Tetragonal Y4MgAg from first principles

This crystal was derived from Ca4MgAg (P4/mmm) by replacing Ca by Y.

Structure relaxed by r2SCAN in our DFT code. Relaxed separately: PBEsol (our DFT code).

Computing times, on virtual CPUs of a shared AMD EPYC server
Method | k-points | One run
r2SCAN (our DFT code) | 11×11×3 | 59 s on 1 CPU
PBEsol (our DFT code) | 11×11×3 | 21 s on 1 CPU
r2SCAN-L (VASP) | 11×11×3 | not given
r2SCAN+SOC (our DFT code) | 11×11×3 | 59 s on 2 CPUs
HSE06 (our DFT code) | 9×9×3 | 53 s on 6 CPUs
One run is the wall time to compute the 6-atom cell from scratch, at fixed geometry with those k-points, plus any analysis of its bands, orbitals and charges, which differs between methods.

The plasma energy is the unscreened one, from the bands' slopes on the Fermi surface, which was sampled on a fine grid of its own, and not on the k-mesh. It is not the plasmon's energy, which is shifted by transitions between bands. Among metals that have been measured, Drude fits to optical data mostly come within 10% of such values for simple and noble metals. They are up to about 40% lower for transition metals and their compounds, and lower still for strongly correlated ones. The mean over directions is a root mean square. The product ρλ of resistivity and mean free path follows from the Fermi surface alone, which was sampled on a fine grid of its own, and not on the k-mesh. It assumes one mean free path λ for all electrons, and gives neither ρ nor λ by itself. The smaller it is, the less resistivity a thin film's or wire's surfaces add. As a guide to real films it is rough: among metals that have been measured, fits to resistivity against thickness match it for some, and are larger for most, at times tenfold. The mean over directions is a harmonic one, and can be far from the value in any one direction: here the values in the basal plane and along c differ by a factor of up to 1.5.

The crystal is tetragonal (P4/mmm). Its primitive cell in extended XYZ format, in Å:
6
Lattice="3.66 0 0 0 3.66 0 0 0 12.7823" pbc="T T T"
Mg 0 0 0
Y 0 0 4.587
Y 0 0 8.195
Y 1.83 1.83 2.002
Y 1.83 1.83 10.78
Ag 1.83 1.83 6.391

Property | Method and value
Formation energy (eV/atom) | r2SCAN gives −0.116, PBEsol gives −0.113
Volume per atom (Å³) | r2SCAN gives 28.54, PBEsol gives 26.98
Drude plasma energy (mean over directions), in eV | r2SCAN gives 2.65, PBEsol gives 2.86
Resistivity times mean free path, ρλ (mean over directions), in 10⁻¹⁶ Ω m² | r2SCAN gives 16.3, PBEsol gives 14.0

It has no band gap in r2SCAN, and the states at the Fermi level are mainly Y d. It has none in HSE06 either.

At 0 K, PBEsol finds an imaginary vibration in a supercell of 192 atoms, which may only come from too few k-points, though PBEsol in the program VASP finds no imaginary vibration at the zone centre.